TiNiCu4Al2 (Pmmm)

The starting structure is that of TiCu2Al (P4/mmm), with half of the Ti replaced by Ni in one ordered arrangement.

Structure relaxed by r2SCAN in our DFT code. Relaxed separately: the hybrid HSE06 (our DFT code), PBEsol (our DFT code) and the machine-learned potential SevenNet-0.

Computing times, on virtual CPUs of a shared AMD EPYC server
Method | k-points | One run
r2SCAN (our DFT code) | 12×8×7 | 2.6 min on 1 CPU
r2SCAN (VASP) | 12×8×7 | not given
PBEsol (our DFT code) | 12×8×7 | 1.8 min on 1 CPU
v2-sregTM (VASP) | 12×8×7 | not given
r2SCAN+rVV10 (our DFT code) | 12×8×7 | 1.7 min on 1 CPU
HSEsol (our DFT code) | 10×7×6 | 2.4 min on 8 CPUs
HSE06 (our DFT code) | 10×7×6 | 57 s on 8 CPUs
SevenNet-0 | n/a | under 1 s on 1 CPU
One run is the wall time to compute the 8-atom cell from scratch, at fixed geometry with those k-points, plus any analysis of its bands, orbitals and charges, which differs between methods.

The properties listed below are for a state with no moment on Ni. HSE06 tends to make a metal's bands too wide and its moments too large, so a GGA is often nearer to measurement. The density of states is a broadened average over interpolated bands, and can be 20% or more from the value at the Fermi level itself. The k-mesh alone can make changes of about 3% in the density of states, so its trend here is hardly resolved.

The crystal is orthorhombic (Pmmm). Its primitive cell in POSCAR format:
TiNiCu4Al2
1.0
0 -3.4557 0
0 0 5.3299
-5.5122 0 0
Al Ti Ni Cu
2 1 1 4
Direct
0 0 0
0 0.5 0
0 0 0.5
0 0.5 0.5
0.5 0.2585 0.2523
0.5 0.2585 0.7477
0.5 0.7415 0.2523
0.5 0.7415 0.7477

Property | Method and value
Formation energy (eV/atom) | r2SCAN gives −0.156, HSE06 gives −0.122, PBEsol gives −0.163, SevenNet-0 gives −0.250
Volume per atom (Å³) | r2SCAN gives 12.69, HSE06 gives 12.94, PBEsol gives 12.57, SevenNet-0 gives 12.83
Bulk modulus (GPa) | PBEsol gives 150, SevenNet-0 gives 135
Density of states at E_F (states/eV per atom) | r2SCAN gives 0.56, HSE06 gives 0.40, PBEsol gives 0.60
Highest phonon at Γ (cm⁻¹) | PBEsol gives 406, SevenNet-0 gives 387

It has no band gap in r2SCAN. It has none in HSEsol or HSE06 either. The force field EAM disagrees on the bulk modulus, giving 79 GPa.

At 0 K, PBEsol finds no imaginary vibration at the zone centre.